Crystal record: ZrNb2Si2C5 (P3m1)

This crystal was modelled from ZrNb2Si2C5 (P3m1; itself made from SiC by substitution) by rearranging the Si and Zr atoms into a pattern of space group P3m1.

How was it computed?
The geometry is from r2SCAN (VASP, 520 eV cutoff) under symmetry constraints. Single-point runs followed with the hybrid HSE06 (VASP).

Computing times, on virtual CPUs of a shared Intel Xeon server
Method | k-points | One run
r2SCAN (VASP) | 11×11×1 | not given
r2SCAN (GPAW) | 11×11×1 | 5.5 min on 8 CPUs
revTPSS (VASP) | 11×11×1 | not given
HSE06 (VASP) | 10×10×1 | not given
One run is the wall time to compute the 20-atom cell from scratch, at fixed geometry with those k-points, plus any analysis of its bands, orbitals and charges, which differs between methods. HSE06 (VASP) takes its exact exchange from every second k-point along each axis.

The formation energy's elemental references include diamond-cubic C. HSE06 tends to make a metal's bands too wide and its moments too large, so a GGA is often nearer to measurement. The density of states is a broadened average over interpolated bands, and can be 20% or more from the value at the Fermi level itself. The k-mesh alone can make changes of about 3% in the density of states, so its trend here is hardly resolved.

What does the calculation predict?
Formation energy (eV/atom): r2SCAN gives −0.091
Volume per atom (Å³): r2SCAN gives 13.09
Density of states within 0.4 eV of E_F (states/eV per atom): r2SCAN gives 0.27, HSE06 gives 0.20

It has no band gap in r2SCAN, and the states at the Fermi level are mainly Nb d. It has none in HSE06 either. PBEsol in the program VASP disagrees on the formation energy, giving 0.045 eV/atom. The machine-learned potential PET-OMat-S disagrees on the formation energy, giving 0.044 eV/atom.

What is known of its stability?
At 0 K, the machine-learned potential PET-OMat-S finds no imaginary vibration in a supercell of 80 atoms. In r2SCAN another ordering, of space group P3m1, lies 20 meV/atom lower.

Where are the atoms?
Trigonal, P3m1 (No. 156), with a = 3.301 Å, c = 27.734 Å
C 1a (0, 0, 0.4588), 1a (0, 0, 0.9824), 1c (2/3, 1/3, 0.1777), 1c (2/3, 1/3, 0.6774), 1b (1/3, 2/3, 0.0713), 1b (1/3, 2/3, 0.5725), 1a (0, 0, 0.2829), 1a (0, 0, 0.7831), 1b (1/3, 2/3, 0.3715), 1b (1/3, 2/3, 0.8692)
Si 1a (0, 0, 0.3925), 1b (1/3, 2/3, 0.0019), 1b (1/3, 2/3, 0.3024), 1b (1/3, 2/3, 0.8020)
Zr 1a (0, 0, 0.9003), 1b (1/3, 2/3, 0.4915)
Nb 1a (0, 0, 0.2051), 1a (0, 0, 0.7044), 1c (2/3, 1/3, 0.1023), 1c (2/3, 1/3, 0.6007)